Zr3In2Al (P4/mmm)

The starting structure is a calculated one from the Alexandria database (agm005792297).

Method
Structure relaxed by r2SCAN in our DFT code. Also run on that structure: the hybrid HSE06 (our DFT code). Relaxed separately: PBEsol (our DFT code) and the machine-learned potential SevenNet-0.

Computing times, on virtual CPUs of a shared AMD EPYC server
Method | k-points | One run
r2SCAN (our DFT code) | 12×12×3 | 29 s on 1 CPU
r2SCAN (VASP) | 12×12×3 | not given
PBEsol (our DFT code) | 12×12×3 | 25 s on 1 CPU
r2SCAN+SOC (our DFT code) | 12×12×3 | 2.3 min on 2 CPUs
HSE06 (our DFT code) | 11×11×3 | 30 s on 6 CPUs
SevenNet-0 | n/a | under 1 s on 1 CPU
One run is the wall time to compute the 6-atom cell from scratch, at fixed geometry with those k-points, plus any analysis of its bands, orbitals and charges, which differs between methods.

HSE06 tends to make a metal's bands too wide and its moments too large, so a GGA is often nearer to measurement. The density of states is a broadened average over interpolated bands, and can be 20% or more from the value at the Fermi level itself.

Properties
Property | r2SCAN | HSE06 | PBEsol | SevenNet-0
Formation energy (eV/atom) | −0.459 | n/a | −0.416 | −0.403
Volume per atom (Å³) | 21.04 | n/a | 20.42 | 21.39
Bulk modulus (GPa) | n/a | n/a | 106 | 96
Density of states at E_F (states/eV per atom) | 0.62 | 0.51 | 0.75 | n/a
Shear modulus (GPa) | n/a | n/a | 55 | 20
Debye temperature from elasticity (K) | n/a | n/a | 335 | 206
Highest phonon at Γ (cm⁻¹) | n/a | n/a | 300 | 276

It has no band gap in r2SCAN, and the states at the Fermi level are mainly Zr d. It has none in HSE06 either.

Stability
At 0 K, PBEsol finds no imaginary vibration at the zone centre.

Structure
data_Zr3In2Al
_symmetry_space_group_name_H-M 'P4/mmm'
_symmetry_Int_Tables_number 123
_cell_length_a 3.112
_cell_length_b 3.112
_cell_length_c 13.031
_cell_angle_alpha 90
_cell_angle_beta 90
_cell_angle_gamma 90
loop_
_atom_site_label
_atom_site_fract_x
_atom_site_fract_y
_atom_site_fract_z
Al1 0.5 0.5 0.5
Zr1 0 0 0
Zr2 0 0 0.3468
In1 0.5 0.5 0.1717